Relaxed structures: CrRh2Sn

A uniaxial stress strained CrRh2Sn along [110]. Positive strain is tensile. The atoms and the rest of the lattice relaxed, so that the only stress is the imposed one.

CrRh2Sn (I4/mmm), spin-polarized, relaxed in optB86b-vdW (VASP):
{"group": "I4/mmm", "cell": {"a": 4.065, "c": 7.259}, "sites": [["Cr", "2a", 0, 0, 0], ["Rh", "4d", 0, 0.5, 0.25], ["Sn", "2b", 0, 0, 0.5]]}

CrRh2Sn (I4/mmm), spin-polarized, relaxed in HSE03 (our DFT code):
{"group": "I4/mmm", "cell": {"a": 4.133, "c": 7.102}, "sites": [["Cr", "2a", 0, 0, 0], ["Rh", "4d", 0, 0.5, 0.25], ["Sn", "2b", 0, 0, 0.5]]}

CrRh2Sn (I4/mmm), spin-polarized, relaxed in HSE06 (our DFT code):
{"group": "I4/mmm", "cell": {"a": 4.13, "c": 7.095}, "sites": [["Cr", "2a", 0, 0, 0], ["Rh", "4d", 0, 0.5, 0.25], ["Sn", "2b", 0, 0, 0.5]]}

CrRh2Sn (I4/mmm), -2% uniaxial strain along [110], spin-polarized, relaxed in r2SCAN (our DFT code):
{"group": "Fmmm", "cell": {"a": 5.691, "b": 5.801, "c": 7.264}, "sites": [["Cr", "4a", 0, 0, 0], ["Rh", "8f", 0.25, 0.25, 0.25], ["Sn", "4b", 0, 0, 0.5]]}

CrRh2Sn (I4/mmm), -2% uniaxial strain along [110], spin-polarized, relaxed in PBEsol (our DFT code):
{"group": "Fmmm", "cell": {"a": 5.587, "b": 5.697, "c": 7.323}, "sites": [["Cr", "4a", 0, 0, 0], ["Rh", "8f", 0.25, 0.25, 0.25], ["Sn", "4b", 0, 0, 0.5]]}

CrRh2Sn (I4/mmm), -2% uniaxial strain along [110], spin-polarized, relaxed in HSE03 (our DFT code):
{"group": "Fmmm", "cell": {"a": 5.728, "b": 5.844, "c": 7.176}, "sites": [["Cr", "4a", 0, 0, 0], ["Rh", "8f", 0.25, 0.25, 0.25], ["Sn", "4b", 0, 0, 0.5]]}

CrRh2Sn (I4/mmm), -1% uniaxial strain along [110], spin-polarized, relaxed in r2SCAN (our DFT code):
{"group": "Fmmm", "cell": {"a": 5.749, "b": 5.804, "c": 7.223}, "sites": [["Cr", "4a", 0, 0, 0], ["Rh", "8f", 0.25, 0.25, 0.25], ["Sn", "4b", 0, 0, 0.5]]}

CrRh2Sn (I4/mmm), -1% uniaxial strain along [110], spin-polarized, relaxed in PBEsol (our DFT code):
{"group": "Fmmm", "cell": {"a": 5.644, "b": 5.701, "c": 7.281}, "sites": [["Cr", "4a", 0, 0, 0], ["Rh", "8f", 0.25, 0.25, 0.25], ["Sn", "4b", 0, 0, 0.5]]}

CrRh2Sn (I4/mmm), -1% uniaxial strain along [110], spin-polarized, relaxed in HSE03 (our DFT code):
{"group": "Fmmm", "cell": {"a": 5.787, "b": 5.845, "c": 7.139}, "sites": [["Cr", "4a", 0, 0, 0], ["Rh", "8f", 0.25, 0.25, 0.25], ["Sn", "4b", 0, 0, 0.5]]}

CrRh2Sn (I4/mmm), +1% uniaxial strain along [110], spin-polarized, relaxed in r2SCAN (our DFT code):
{"group": "Fmmm", "cell": {"a": 5.811, "b": 5.865, "c": 7.136}, "sites": [["Cr", "4a", 0, 0, 0], ["Rh", "8f", 0.25, 0.25, 0.25], ["Sn", "4b", 0, 0, 0.5]]}

CrRh2Sn (I4/mmm), +1% uniaxial strain along [110], spin-polarized, relaxed in PBEsol (our DFT code):
{"group": "Fmmm", "cell": {"a": 5.703, "b": 5.758, "c": 7.203}, "sites": [["Cr", "4a", 0, 0, 0], ["Rh", "8f", 0.25, 0.25, 0.25], ["Sn", "4b", 0, 0, 0.5]]}

CrRh2Sn (I4/mmm), +1% uniaxial strain along [110], spin-polarized, relaxed in HSE03 (our DFT code):
{"group": "Fmmm", "cell": {"a": 5.846, "b": 5.904, "c": 7.065}, "sites": [["Cr", "4a", 0, 0, 0], ["Rh", "8f", 0.25, 0.25, 0.25], ["Sn", "4b", 0, 0, 0.5]]}

CrRh2Sn (I4/mmm), +2% uniaxial strain along [110], spin-polarized, relaxed in r2SCAN (our DFT code):
{"group": "Fmmm", "cell": {"a": 5.815, "b": 5.923, "c": 7.092}, "sites": [["Cr", "4a", 0, 0, 0], ["Rh", "8f", 0.25, 0.25, 0.25], ["Sn", "4b", 0, 0, 0.5]]}

CrRh2Sn (I4/mmm), +2% uniaxial strain along [110], spin-polarized, relaxed in PBEsol (our DFT code):
{"group": "Fmmm", "cell": {"a": 5.705, "b": 5.815, "c": 7.163}, "sites": [["Cr", "4a", 0, 0, 0], ["Rh", "8f", 0.25, 0.25, 0.25], ["Sn", "4b", 0, 0, 0.5]]}

CrRh2Sn (I4/mmm), +2% uniaxial strain along [110], spin-polarized, relaxed in optB86b-vdW (VASP):
{"group": "Fmmm", "cell": {"a": 5.753, "b": 5.864, "c": 7.178}, "sites": [["Cr", "4a", 0, 0, 0], ["Rh", "8f", 0.25, 0.25, 0.25], ["Sn", "4b", 0, 0, 0.5]]}

CrRh2Sn (I4/mmm), +2% uniaxial strain along [110], spin-polarized, relaxed in HSE03 (our DFT code):
{"group": "Fmmm", "cell": {"a": 5.847, "b": 5.962, "c": 7.026}, "sites": [["Cr", "4a", 0, 0, 0], ["Rh", "8f", 0.25, 0.25, 0.25], ["Sn", "4b", 0, 0, 0.5]]}

CrRh2Sn (I4/mmm), +2% uniaxial strain along [110], spin-polarized, relaxed in HSE06 (our DFT code):
{"group": "Fmmm", "cell": {"a": 5.842, "b": 5.957, "c": 7.021}, "sites": [["Cr", "4a", 0, 0, 0], ["Rh", "8f", 0.25, 0.25, 0.25], ["Sn", "4b", 0, 0, 0.5]]}

CrRh2Sn (I4/mmm), +2% uniaxial strain along [110], other dimensions held, spin-polarized, relaxed in r2SCAN (our DFT code):
{"group": "Fmmm", "cell": {"a": 5.807, "b": 5.923, "c": 7.18}, "sites": [["Cr", "4a", 0, 0, 0], ["Rh", "8f", 0.25, 0.25, 0.25], ["Sn", "4b", 0, 0, 0.5]]}

CrRh2Sn (I4/mmm), +2% uniaxial strain along [110], other dimensions held, spin-polarized, relaxed in PBEsol (our DFT code):
{"group": "Fmmm", "cell": {"a": 5.701, "b": 5.815, "c": 7.243}, "sites": [["Cr", "4a", 0, 0, 0], ["Rh", "8f", 0.25, 0.25, 0.25], ["Sn", "4b", 0, 0, 0.5]]}

CrRh2Sn (I4/mmm), +2% uniaxial strain along [110], other dimensions held, spin-polarized, relaxed in HSE03 (our DFT code):
{"group": "Fmmm", "cell": {"a": 5.845, "b": 5.962, "c": 7.102}, "sites": [["Cr", "4a", 0, 0, 0], ["Rh", "8f", 0.25, 0.25, 0.25], ["Sn", "4b", 0, 0, 0.5]]}
